Relaxed structures: CaTi2O4

In CaTi2O4, one Ti atom in 12 was replaced by Na, V or Cr. All runs used one cell of 42 atoms, in which the atoms and the lattice relaxed.

Na substituting for Ti in CaTi2O4 (Cmcm), 1 in 12, relaxed in r2SCAN:
42
Lattice="4.5846 4.8797 -0.009 -4.5846 4.8797 -0.009 0 -0.0186 10.0764" pbc="T T T"
O 1.528 4.889 0.003
Ti -0.038 3.655 0.619
Ti 3.095 3.655 0.619
Na -3.056 3.585 0.754
O -1.384 2.17 1.044
O 1.528 2.261 1.038
O -0.144 7.05 1.035
Ca 1.528 6.085 2.438
Ca 0.018 1.159 2.516
O 0.001 4.27 2.492
O 3.056 4.27 2.492
Ca -1.546 6.039 2.507
O -3.056 4.386 2.761
O -1.533 2.262 3.966
O 1.528 2.285 3.977
O 0.005 7.142 3.957
Ti -3.056 3.665 4.397
Ti -0.007 3.673 4.38
Ti 3.064 3.673 4.38
O -1.535 4.861 5.1
O 1.528 4.851 5.062
O 0.007 9.741 5.091
Ti -3.056 6.117 5.688
Ti 0.002 6.09 5.686
Ti 3.055 6.09 5.686
O -0.004 2.607 6.098
O 1.528 7.444 6.113
O -1.524 7.487 6.089
Ca 1.528 3.722 7.525
O -3.056 5.505 7.542
O -0.022 5.457 7.526
O 3.078 5.457 7.526
Ca -1.547 3.703 7.602
Ca 0.019 8.583 7.593
O 1.528 7.347 8.874
O 0.024 2.614 8.973
O -1.553 7.494 8.964
Ti -3.056 6.096 9.393
Ti 0.028 6.123 9.408
Ti 3.028 6.123 9.408
O -0.008 -0.01 9.979
O -1.52 4.87 9.97

Na substituting for Ti in CaTi2O4 (Cmcm), 1 in 12, relaxed in PBEsol:
42
Lattice="4.5339 4.8675 -0.0066 -4.5339 4.8675 -0.0066 0 -0.0138 10.0588" pbc="T T T"
O 1.511 4.877 -0.001
Ti -0.013 3.628 0.627
Ti 3.036 3.628 0.627
Na -3.023 3.585 0.763
O -0.149 7.037 1.046
O -1.362 2.17 1.053
O 1.511 2.242 1.055
Ca 1.511 6.063 2.44
Ca 0.012 1.149 2.525
O 0.007 4.248 2.488
O 3.016 4.248 2.488
Ca -1.523 6.017 2.519
O -3.023 4.381 2.76
O -1.519 2.264 3.957
O 1.511 2.278 3.964
O 0.007 7.131 3.95
Ti -3.023 3.652 4.39
Ti 0.003 3.66 4.368
Ti 3.019 3.66 4.368
O 1.511 4.855 5.041
O -1.509 4.861 5.073
O 4.531 4.861 5.073
Ti -3.023 6.096 5.684
Ti 0.003 6.084 5.689
Ti 3.02 6.084 5.689
O -0.005 2.602 6.098
O 1.511 7.437 6.12
O -1.506 7.47 6.091
Ca 1.511 3.716 7.507
O -3.023 5.498 7.526
O -0.015 5.461 7.518
O 3.037 5.461 7.518
Ca -1.523 3.708 7.594
Ca 0.012 8.575 7.587
O 0.033 2.598 8.95
O 1.511 7.354 8.855
O -1.544 7.465 8.943
Ti -3.023 6.076 9.37
Ti 0.041 6.116 9.393
Ti 2.982 6.116 9.393
O -1.489 4.862 9.943
O 4.512 4.862 9.943

Na substituting for Ti in CaTi2O4 (Cmcm), 1 in 12, relaxed in HSE06:
42
Lattice="4.6614 4.8194 -0.0003 -4.6614 4.8194 -0.0003 0 -0.0005 10.0283" pbc="T T T"
O 1.554 4.812 0.08
Ti -0.077 3.671 0.573
Ti 3.184 3.671 0.573
Na -3.108 3.502 0.766
O -1.416 2.101 1.032
O 1.554 2.235 0.996
O -0.138 6.92 1.031
Ca 1.554 5.994 2.429
Ca 0.028 1.185 2.502
O -0.027 4.232 2.515
O 3.135 4.232 2.515
Ca -1.582 6.004 2.501
O -3.108 4.354 2.772
O -1.57 2.225 3.97
O 1.554 2.272 3.985
O 0.016 7.045 3.969
Ti -3.108 3.649 4.402
Ti -0.026 3.659 4.375
Ti 3.133 3.659 4.375
O -1.564 4.806 5.104
O 1.554 4.781 5.062
O 0.01 9.625 5.104
Ti -3.108 6.05 5.647
Ti 0.003 6.015 5.662
Ti 3.105 6.015 5.662
O -0.019 2.601 6.044
O -1.534 7.42 6.044
O 1.554 7.364 6.087
Ca 1.554 3.686 7.47
O -0.032 5.373 7.47
O 3.14 5.373 7.47
O -3.108 5.471 7.513
Ca -1.591 3.656 7.58
Ca 0.037 8.475 7.579
O 1.554 7.205 8.846
O 0.037 2.628 8.941
O -1.59 7.447 8.941
Ti 0.012 6.033 9.399
Ti 3.095 6.033 9.399
Ti -3.108 6.054 9.394
O -4.591 4.846 9.909
O -1.624 4.846 9.909

V substituting for Ti in CaTi2O4 (Cmcm), 1 in 12, spin-polarized, relaxed in r2SCAN:
42
Lattice="4.6001 4.867 -0.0084 -4.6001 4.867 -0.0084 0 -0.0174 10.0496" pbc="T T T"
V -3.067 3.62 0.644
Ti -0.03 3.658 0.645
Ti 3.097 3.658 0.645
O -1.523 2.242 1.061
O 1.533 2.272 1.066
O -0.01 7.109 1.053
Ca 0.006 1.153 2.49
O 0.007 4.27 2.507
O 3.059 4.27 2.507
Ca -1.54 6.02 2.481
Ca 1.533 6.062 2.5
O -3.067 4.291 2.593
O -0.013 7.125 3.942
O 1.533 2.246 3.954
O -1.52 2.259 3.95
Ti 0.013 3.636 4.372
Ti 3.054 3.636 4.372
Ti -3.067 3.682 4.357
O -1.517 4.844 5.064
O 1.533 4.842 5.055
O 4.584 4.844 5.064
Ti -3.067 6.056 5.67
Ti 0.01 6.092 5.662
Ti 3.056 6.092 5.662
O -0.002 2.588 6.09
O -1.532 7.455 6.082
O 1.533 7.457 6.073
Ca -1.536 3.698 7.541
Ca 1.533 3.676 7.528
O 0.007 5.439 7.538
O 3.06 5.439 7.538
O -3.067 5.456 7.518
Ca 0.003 8.565 7.532
O 1.533 7.43 8.905
O -0.006 2.585 8.975
O -1.527 7.452 8.967
Ti -3.067 6.095 9.392
Ti 0.044 6.083 9.379
Ti 3.023 6.083 9.379
O -0.008 -0.001 10.007
O 1.533 4.809 10.014
O -1.526 4.866 9.999

V substituting for Ti in CaTi2O4 (Cmcm), 1 in 12, spin-polarized, relaxed in PBEsol:
42
Lattice="4.5417 4.8365 -0.0003 -4.5417 4.8365 -0.0003 0 -0.0007 10.0068" pbc="T T T"
O -1.49 4.845 0.005
O 1.514 4.834 0.002
O 4.517 4.844 0.005
Ti 0.005 3.627 0.65
Ti 3.023 3.627 0.65
V -3.028 3.653 0.628
O 1.514 2.239 1.078
O -1.515 2.268 1.064
O 0.001 7.104 1.064
Ca 0 1.139 2.489
O -3.028 4.236 2.538
O 0.015 4.237 2.5
O 3.013 4.237 2.5
Ca -1.514 5.975 2.488
Ca 1.514 6.029 2.484
O -1.507 2.25 3.928
O 1.514 2.243 3.928
O -0.006 7.086 3.927
Ti -3.028 3.642 4.33
Ti 0.008 3.631 4.356
Ti 3.02 3.631 4.356
O -1.511 4.833 5.014
O 1.514 4.83 5.013
O 4.539 4.833 5.014
Ti -3.028 6.041 5.655
Ti 0.004 6.041 5.65
Ti 3.023 6.041 5.65
O 0.003 2.58 6.08
O -1.517 7.417 6.08
O 1.514 7.419 6.068
Ca -1.512 3.681 7.508
Ca 1.514 3.667 7.512
O -3.028 5.434 7.511
O 0.006 5.44 7.507
O 3.021 5.44 7.507
Ca -0.001 8.518 7.508
O 0.004 2.574 8.94
O -1.518 7.411 8.939
O 1.514 7.426 8.905
Ti -3.028 6 9.379
Ti 0.029 6.058 9.357
Ti 2.999 6.058 9.357

V substituting for Ti in CaTi2O4 (Cmcm), 1 in 12, spin-polarized, relaxed in HSE06 (doubtful: the cells may be in different spin or electronic states, so their differences needn't come from the stated change):
42
Lattice="4.612 4.963 -0.0023 -4.612 4.963 -0.0023 0 -0.0053 9.999" pbc="T T T"
V -3.075 3.687 0.639
Ti -0.055 3.637 0.676
Ti 3.13 3.637 0.676
O -1.557 2.24 1.048
O 1.537 2.285 1.042
O 0.02 7.203 1.045
Ca 0.009 1.127 2.485
O 0 4.36 2.49
O 3.074 4.36 2.49
Ca -1.547 6.09 2.483
Ca 1.537 6.127 2.517
O -3.075 4.403 2.586
O -1.522 2.253 3.935
O 1.537 2.285 3.947
O -0.015 7.216 3.933
Ti -3.075 3.681 4.306
Ti -0.022 3.663 4.323
Ti 3.096 3.663 4.323
O 1.537 4.956 5.02
O -1.537 4.955 5.055
O 0 9.918 5.052
Ti -3.075 6.279 5.665
Ti -0.007 6.277 5.675
Ti 3.081 6.277 5.675
O -0.007 2.702 6.07
O 1.537 7.631 6.053
O -1.53 7.665 6.068
Ca -1.543 3.84 7.478
Ca 1.537 3.786 7.496
O -3.075 5.581 7.502
O 0.02 5.554 7.531
O 3.054 5.554 7.531
Ca 0.006 8.803 7.475
O 1.537 7.587 8.835
O -0.068 2.65 8.937
O -1.469 7.613 8.934
Ti -3.075 6.241 9.334
Ti 0.081 6.264 9.322
Ti 2.993 6.264 9.322
O 1.537 4.94 9.972
O -1.466 5.016 9.964
O 4.541 5.016 9.964

Cr substituting for Ti in CaTi2O4 (Cmcm), 1 in 12, spin-polarized, relaxed in PBEsol (doubtful):
42
Lattice="4.5392 4.8315 -0.0002 -4.5392 4.8315 -0.0002 0 -0.0003 10.0057" pbc="T T T"
O -1.501 4.823 0.027
O 1.513 4.834 -0.001
O 4.527 4.823 0.027
Cr -3.026 3.615 0.636
Ti 0.026 3.626 0.652
Ti 3 3.626 0.652
O 1.513 2.227 1.084
O -1.536 2.287 1.061
O 0.023 7.119 1.061
Ca -0.003 1.136 2.489
O -3.026 4.246 2.513
O 0.021 4.233 2.5
O 3.006 4.233 2.5
Ca -1.51 5.967 2.489
Ca 1.513 6.027 2.488
O 1.513 2.238 3.925
O -1.509 2.251 3.925
O -0.004 7.083 3.924
Ti -3.026 3.639 4.328
Ti 0.011 3.626 4.353
Ti 3.015 3.626 4.353
O -1.506 4.828 5.001
O 1.513 4.827 5.012
O 4.532 4.828 5.001
Ti -3.026 6.028 5.649
Ti 0.005 6.036 5.649
Ti 3.021 6.036 5.649
O 0.002 2.577 6.08
O -1.516 7.409 6.079
O 1.513 7.421 6.066
Ca -1.507 3.679 7.502
Ca 1.513 3.662 7.507
O -3.026 5.421 7.511
O 0.011 5.441 7.51
O 3.015 5.441 7.51
Ca -0.006 8.511 7.502
O 0.009 2.56 8.942
O -1.522 7.391 8.942
O 1.513 7.444 8.922
Ti -3.026 5.986 9.373
Ti 0.031 6.054 9.356
Ti 2.995 6.054 9.356
